AgPt3Cu2Al2 (Fmmm)

AgPt3Cu2Al2 was modelled from Pt2CuAl (P4/mmm) by replacing 25% of the Pt by Ag in an ordered pattern.

r2SCAN: meta-GGA DFT, gave the structure
HSE06: hybrid DFT, relaxed for itself
PBEsol: plane-wave DFT, relaxed for itself
PET-MAD-S 1.6: machine-learned potential, relaxed for itself

Computing times, on virtual CPUs of a shared AMD EPYC server
Method | k-points | One run
r2SCAN | 9×9×9 | 1.7 min on 1 CPU
PBEsol | 9×9×9 | 64 s on 1 CPU
r2SCAN+SOC | 9×9×9 | 1.9 min on 2 CPUs
HSE06 | 7×7×7 | 51 s on 6 CPUs
PET-MAD-S 1.6 | n/a | under 1 s on 1 CPU
One run is the wall time to compute the 8-atom cell from scratch, at fixed geometry with those k-points, plus any analysis of its bands, orbitals and charges, which differs between methods.

HSE06 tends to make a metal's bands too wide and its moments too large, so a GGA is often nearer to measurement. The density of states is a broadened average over interpolated bands, and can be 20% or more from the value at the Fermi level itself.

The crystal is orthorhombic (Fmmm). Its primitive cell in extended XYZ format, in Å:
8
Lattice="4.0149 0 3.5803 0 3.9014 3.5803 0 -3.9014 3.5803" pbc="T T T"
Al 2.007 -1.951 3.58
Al 2.007 1.951 3.58
Cu 0 0 0
Cu 0 0 3.58
Ag 0 1.951 1.79
Pt 0 -1.951 1.79
Pt 2.007 0 1.79
Pt 2.007 0 5.37

Property | r2SCAN | HSE06 | PBEsol | PET-MAD-S 1.6
Formation energy (eV/atom) | −0.564 | −0.648 | −0.551 | −0.564
Volume per atom (Å³) | 14.02 | 14.10 | 13.85 | 14.11
Bulk modulus (GPa) | n/a | 183 | 198 | 168
Density of states within 0.4 eV of E_F (states/eV per atom) | 0.26 | 0.21 | 0.27 | n/a
Shear modulus (GPa) | n/a | 72 | 77 | 66
Debye temperature from elasticity (K) | n/a | 328 | 338 | 313

It has no band gap in r2SCAN, and the states at the Fermi level are mainly Al p and Pt d. It has none in HSE06 either.

At 0 K, r2SCAN finds it unstable, with imaginary vibration at the zone centre (down to 30i cm⁻¹).